Relaxed structures: CaHgO2

A uniaxial stress strained CaHgO2 along [11-20]. Positive strain is tensile. The atoms and the rest of the lattice relaxed, so that the only stress is the imposed one.

CaHgO2 (R-3m), relaxed in HSE06 (VASP):
{"group": "R-3m", "cell": {"a": 3.608, "c": 18.764}, "sites": [["Ca", "3a", 0, 0, 0], ["Hg", "3b", 0, 0, 0.5], ["O", "6c", 0, 0, 0.3948]]}

CaHgO2 (R-3m), +1.5% uniaxial strain along [11-20], relaxed in HSE06 (VASP):
{"group": "C2/m", "cell": {"a": 6.222, "b": 3.662, "c": 6.569, "beta": 108.16}, "sites": [["Ca", "2a", 0, 0, 0], ["Hg", "2d", 0, 0.5, 0.5], ["O", "4i", 0.1047, 0.5, 0.8164]]}

CaHgO2 (R-3m), +1.5% uniaxial strain along [11-20], relaxed in PBEsol (Quantum ESPRESSO):
{"group": "C2/m", "cell": {"a": 6.141, "b": 3.616, "c": 6.5, "beta": 108.09}, "sites": [["Ca", "2a", 0, 0, 0], ["Hg", "2d", 0, 0.5, 0.5], ["O", "4i", 0.1049, 0.5, 0.8175]]}

CaHgO2 (R-3m), +1.5% uniaxial strain along [11-20], relaxed in r2SCAN (VASP):
{"group": "C2/m", "cell": {"a": 6.181, "b": 3.639, "c": 6.581, "beta": 107.99}, "sites": [["Ca", "2a", 0, 0, 0], ["Hg", "2d", 0, 0.5, 0.5], ["O", "4i", 0.1047, 0.5, 0.8172]]}

CaHgO2 (R-3m), +3% uniaxial strain along [11-20], relaxed in HSE06 (VASP):
{"group": "C2/m", "cell": {"a": 6.193, "b": 3.716, "c": 6.548, "beta": 107.93}, "sites": [["Ca", "2a", 0, 0, 0], ["Hg", "2d", 0, 0.5, 0.5], ["O", "4i", 0.1042, 0.5, 0.817]]}

CaHgO2 (R-3m), +3% uniaxial strain along [11-20], relaxed in PBEsol (Quantum ESPRESSO):
{"group": "C2/m", "cell": {"a": 6.11, "b": 3.669, "c": 6.477, "beta": 107.83}, "sites": [["Ca", "2a", 0, 0, 0], ["Hg", "2d", 0, 0.5, 0.5], ["O", "4i", 0.1041, 0.5, 0.8182]]}

CaHgO2 (R-3m), +3% uniaxial strain along [11-20], relaxed in r2SCAN (VASP):
{"group": "C2/m", "cell": {"a": 6.15, "b": 3.693, "c": 6.557, "beta": 107.71}, "sites": [["Ca", "2a", 0, 0, 0], ["Hg", "2d", 0, 0.5, 0.5], ["O", "4i", 0.1039, 0.5, 0.8179]]}

CaHgO2 (R-3m), +4.5% uniaxial strain along [11-20], relaxed in HSE06 (VASP):
{"group": "C2/m", "cell": {"a": 6.168, "b": 3.77, "c": 6.524, "beta": 107.61}, "sites": [["Ca", "2a", 0, 0, 0], ["Hg", "2d", 0, 0.5, 0.5], ["O", "4i", 0.1043, 0.5, 0.8177]]}

CaHgO2 (R-3m), +4.5% uniaxial strain along [11-20], relaxed in PBEsol (Quantum ESPRESSO):
{"group": "C2/m", "cell": {"a": 6.079, "b": 3.723, "c": 6.455, "beta": 107.57}, "sites": [["Ca", "2a", 0, 0, 0], ["Hg", "2d", 0, 0.5, 0.5], ["O", "4i", 0.1034, 0.5, 0.8189]]}

CaHgO2 (R-3m), +4.5% uniaxial strain along [11-20], relaxed in r2SCAN (VASP):
{"group": "C2/m", "cell": {"a": 6.118, "b": 3.747, "c": 6.536, "beta": 107.47}, "sites": [["Ca", "2a", 0, 0, 0], ["Hg", "2d", 0, 0.5, 0.5], ["O", "4i", 0.103, 0.5, 0.8185]]}

CaHgO2 (R-3m), +4.5% uniaxial strain along [11-20], other dimensions held, relaxed in HSE06 (VASP):
{"group": "C2/m", "cell": {"a": 6.249, "b": 3.77, "c": 6.593, "beta": 108.42}, "sites": [["Ca", "2a", 0, 0, 0], ["Hg", "2d", 0, 0.5, 0.5], ["O", "4i", 0.103, 0.5, 0.8168]]}

CaHgO2 (R-3m), +4.5% uniaxial strain along [11-20], other dimensions held, relaxed in PBEsol (Quantum ESPRESSO):
{"group": "C2/m", "cell": {"a": 6.17, "b": 3.723, "c": 6.525, "beta": 108.37}, "sites": [["Ca", "2a", 0, 0, 0], ["Hg", "2d", 0, 0.5, 0.5], ["O", "4i", 0.1025, 0.5, 0.818]]}

CaHgO2 (R-3m), +4.5% uniaxial strain along [11-20], other dimensions held, relaxed in r2SCAN (VASP):
{"group": "C2/m", "cell": {"a": 6.211, "b": 3.747, "c": 6.605, "beta": 108.27}, "sites": [["Ca", "2a", 0, 0, 0], ["Hg", "2d", 0, 0.5, 0.5], ["O", "4i", 0.1022, 0.5, 0.8177]]}
